Relaxed structures: Au3Cu

In Au3Cu, one Au atom in 24 was replaced by V, Cr or W. All runs used one cell of 32 atoms, in which the atoms and the lattice relaxed.

V substituting for Au in Au3Cu (Pm-3m), 1 in 24, spin-polarized, relaxed in r2SCAN:
{"group": "P4/mmm", "cell": {"a": 8.032, "c": 7.974}, "sites": [["Au", "1b", 0, 0, 0.5], ["Au", "1c", 0.5, 0.5, 0], ["Au", "1d", 0.5, 0.5, 0.5], ["Au", "2e", 0, 0.5, 0.5], ["Au", "2f", 0, 0.5, 0], ["Au", "8s", 0, 0.2474, 0.2438], ["Au", "8t", 0.2494, 0.5, 0.2516], ["Cu", "4j", 0.2493, 0.2493, 0], ["Cu", "4k", 0.2485, 0.2485, 0.5], ["V", "1a", 0, 0, 0]]}

V substituting for Au in Au3Cu (Pm-3m), 1 in 24, spin-polarized, relaxed in PBEsol:
{"group": "P4/mmm", "cell": {"a": 7.927, "c": 7.96}, "sites": [["Au", "1b", 0, 0, 0.5], ["Au", "1c", 0.5, 0.5, 0], ["Au", "1d", 0.5, 0.5, 0.5], ["Au", "2e", 0, 0.5, 0.5], ["Au", "2f", 0, 0.5, 0], ["Au", "8s", 0, 0.2473, 0.244], ["Au", "8t", 0.2493, 0.5, 0.2513], ["Cu", "4j", 0.2486, 0.2486, 0], ["Cu", "4k", 0.2484, 0.2484, 0.5], ["V", "1a", 0, 0, 0]]}

V substituting for Au in Au3Cu (Pm-3m), 1 in 24, spin-polarized, relaxed in HSE06:
{"group": "P4/mmm", "cell": {"a": 8.075, "c": 7.978}, "sites": [["Au", "1b", 0, 0, 0.5], ["Au", "1c", 0.5, 0.5, 0], ["Au", "1d", 0.5, 0.5, 0.5], ["Au", "2e", 0, 0.5, 0.5], ["Au", "2f", 0, 0.5, 0], ["Au", "8s", 0, 0.2482, 0.2445], ["Au", "8t", 0.2496, 0.5, 0.2517], ["Cu", "4j", 0.2515, 0.2515, 0], ["Cu", "4k", 0.2484, 0.2484, 0.5], ["V", "1a", 0, 0, 0]]}

Cr substituting for Au in Au3Cu (Pm-3m), 1 in 24, spin-polarized, relaxed in r2SCAN:
{"group": "P4/mmm", "cell": {"a": 8.062, "c": 7.912}, "sites": [["Au", "1b", 0, 0, 0.5], ["Au", "1c", 0.5, 0.5, 0], ["Au", "1d", 0.5, 0.5, 0.5], ["Au", "2e", 0, 0.5, 0.5], ["Au", "2f", 0, 0.5, 0], ["Au", "8s", 0, 0.2474, 0.2442], ["Au", "8t", 0.2494, 0.5, 0.2516], ["Cr", "1a", 0, 0, 0], ["Cu", "4j", 0.2506, 0.2506, 0], ["Cu", "4k", 0.2485, 0.2485, 0.5]]}

Cr substituting for Au in Au3Cu (Pm-3m), 1 in 24, spin-polarized, relaxed in PBEsol:
{"group": "P4/mmm", "cell": {"a": 7.968, "c": 7.879}, "sites": [["Au", "1b", 0, 0, 0.5], ["Au", "1c", 0.5, 0.5, 0], ["Au", "1d", 0.5, 0.5, 0.5], ["Au", "2e", 0, 0.5, 0.5], ["Au", "2f", 0, 0.5, 0], ["Au", "8s", 0, 0.2473, 0.2443], ["Au", "8t", 0.2494, 0.5, 0.2513], ["Cr", "1a", 0, 0, 0], ["Cu", "4j", 0.2493, 0.2493, 0], ["Cu", "4k", 0.2485, 0.2485, 0.5]]}

Cr substituting for Au in Au3Cu (Pm-3m), 1 in 24, spin-polarized, relaxed in HSE06:
{"group": "P4/mmm", "cell": {"a": 8.073, "c": 7.975}, "sites": [["Au", "1b", 0, 0, 0.5], ["Au", "1c", 0.5, 0.5, 0], ["Au", "1d", 0.5, 0.5, 0.5], ["Au", "2e", 0, 0.5, 0.5], ["Au", "2f", 0, 0.5, 0], ["Au", "8s", 0, 0.2481, 0.2459], ["Au", "8t", 0.2495, 0.5, 0.2513], ["Cr", "1a", 0, 0, 0], ["Cu", "4j", 0.2512, 0.2512, 0], ["Cu", "4k", 0.2491, 0.2491, 0.5]]}

W substituting for Au in Au3Cu (Pm-3m), 1 in 24, relaxed in r2SCAN:
{"group": "P4/mmm", "cell": {"a": 8.031, "c": 7.988}, "sites": [["Au", "1b", 0, 0, 0.5], ["Au", "1c", 0.5, 0.5, 0], ["Au", "1d", 0.5, 0.5, 0.5], ["Au", "2e", 0, 0.5, 0.5], ["Au", "2f", 0, 0.5, 0], ["Au", "8s", 0, 0.2482, 0.2433], ["Au", "8t", 0.2497, 0.5, 0.2516], ["Cu", "4j", 0.2441, 0.2441, 0], ["Cu", "4k", 0.2478, 0.2478, 0.5], ["W", "1a", 0, 0, 0]]}

W substituting for Au in Au3Cu (Pm-3m), 1 in 24, relaxed in PBEsol:
{"group": "P4/mmm", "cell": {"a": 7.918, "c": 8.0}, "sites": [["Au", "1b", 0, 0, 0.5], ["Au", "1c", 0.5, 0.5, 0], ["Au", "1d", 0.5, 0.5, 0.5], ["Au", "2e", 0, 0.5, 0.5], ["Au", "2f", 0, 0.5, 0], ["Au", "8s", 0, 0.2485, 0.2443], ["Au", "8t", 0.2497, 0.5, 0.2514], ["Cu", "4j", 0.2451, 0.2451, 0], ["Cu", "4k", 0.2481, 0.2481, 0.5], ["W", "1a", 0, 0, 0]]}

W substituting for Au in Au3Cu (Pm-3m), 1 in 24, relaxed in HSE06:
{"group": "P4/mmm", "cell": {"a": 8.04, "c": 8.031}, "sites": [["Au", "1b", 0, 0, 0.5], ["Au", "1c", 0.5, 0.5, 0], ["Au", "1d", 0.5, 0.5, 0.5], ["Au", "2e", 0, 0.5, 0.5], ["Au", "2f", 0, 0.5, 0], ["Au", "8s", 0, 0.2483, 0.2412], ["Au", "8t", 0.2496, 0.5, 0.2527], ["Cu", "4j", 0.2472, 0.2472, 0], ["Cu", "4k", 0.246, 0.246, 0.5], ["W", "1a", 0, 0, 0]]}
